Relaxed structures: YGe2

The crystal structure of YGe2 was changed from AlB2 type to C2/m or MoSi2 type. The composition was held, and the atoms and the lattice relaxed within each structure's symmetry.

YGe2 (P6/mmm), unstable to distortion according to a learned potential, relaxed in optPBE-vdW (VASP):
{"group": "P6/mmm", "cell": {"a": 4.436, "c": 3.906}, "sites": [["Ge", "2d", "1/3", "2/3", 0.5], ["Y", "1a", 0, 0, 0]]}

YGe2 (P6/mmm), unstable to distortion according to a learned potential, relaxed in MS2 (GPAW):
{"group": "P6/mmm", "cell": {"a": 4.363, "c": 3.864}, "sites": [["Ge", "2d", "1/3", "2/3", 0.5], ["Y", "1a", 0, 0, 0]]}

YGe2 (P6/mmm), unstable to distortion according to a learned potential, relaxed in LDA (SIESTA):
{"group": "P6/mmm", "cell": {"a": 4.339, "c": 3.803}, "sites": [["Ge", "2d", "1/3", "2/3", 0.5], ["Y", "1a", 0, 0, 0]]}

YGe2 (C2/m), relaxed in r2SCAN (VASP):
{"group": "C2/m", "cell": {"a": 10.52, "b": 3.912, "c": 6.59, "beta": 104.42}, "sites": [["Ge", "4i", 0.0578, 0.5, 0.8436], ["Ge", "4i", 0.1078, 0, 0.6359], ["Y", "4i", 0.1689, 0, 0.2056]]}

YGe2 (C2/m), relaxed in PBEsol (GPAW):
{"group": "C2/m", "cell": {"a": 10.432, "b": 3.958, "c": 6.33, "beta": 104.74}, "sites": [["Ge", "4i", 0.0521, 0.5, 0.8386], ["Ge", "4i", 0.1121, 0, 0.639], ["Y", "4i", 0.1705, 0, 0.2028]]}

YGe2 (C2/m), relaxed in optPBE-vdW (VASP):
{"group": "C2/m", "cell": {"a": 10.594, "b": 3.944, "c": 6.685, "beta": 105.07}, "sites": [["Ge", "4i", 0.0574, 0.5, 0.8411], ["Ge", "4i", 0.1114, 0, 0.6315], ["Y", "4i", 0.1686, 0, 0.201]]}

YGe2 (C2/m), relaxed in LDA (SIESTA):
{"group": "C2/m", "cell": {"a": 10.36, "b": 3.909, "c": 6.367, "beta": 104.68}, "sites": [["Ge", "4i", 0.0548, 0.5, 0.8414], ["Ge", "4i", 0.113, 0, 0.6352], ["Y", "4i", 0.1697, 0, 0.202]]}

YGe2 (I4/mmm), unstable to distortion according to a learned potential, relaxed in r2SCAN (VASP):
{"group": "I4/mmm", "cell": {"a": 3.561, "c": 9.942}, "sites": [["Ge", "4e", 0, 0, 0.3018], ["Y", "2a", 0, 0, 0]]}

YGe2 (I4/mmm), unstable to distortion according to a learned potential, relaxed in PBEsol (GPAW):
{"group": "I4/mmm", "cell": {"a": 3.512, "c": 9.887}, "sites": [["Ge", "4e", 0, 0, 0.3044], ["Y", "2a", 0, 0, 0]]}

YGe2 (I4/mmm), unstable to distortion according to a learned potential, relaxed in optPBE-vdW (VASP):
{"group": "I4/mmm", "cell": {"a": 3.594, "c": 10.011}, "sites": [["Ge", "4e", 0, 0, 0.3047], ["Y", "2a", 0, 0, 0]]}

YGe2 (I4/mmm), unstable to distortion according to a learned potential, relaxed in MS2 (GPAW):
{"group": "I4/mmm", "cell": {"a": 3.52, "c": 9.944}, "sites": [["Ge", "4e", 0, 0, 0.3035], ["Y", "2a", 0, 0, 0]]}

YGe2 (I4/mmm), unstable to distortion according to a learned potential, relaxed in LDA (SIESTA):
{"group": "I4/mmm", "cell": {"a": 3.497, "c": 9.826}, "sites": [["Ge", "4e", 0, 0, 0.3049], ["Y", "2a", 0, 0, 0]]}
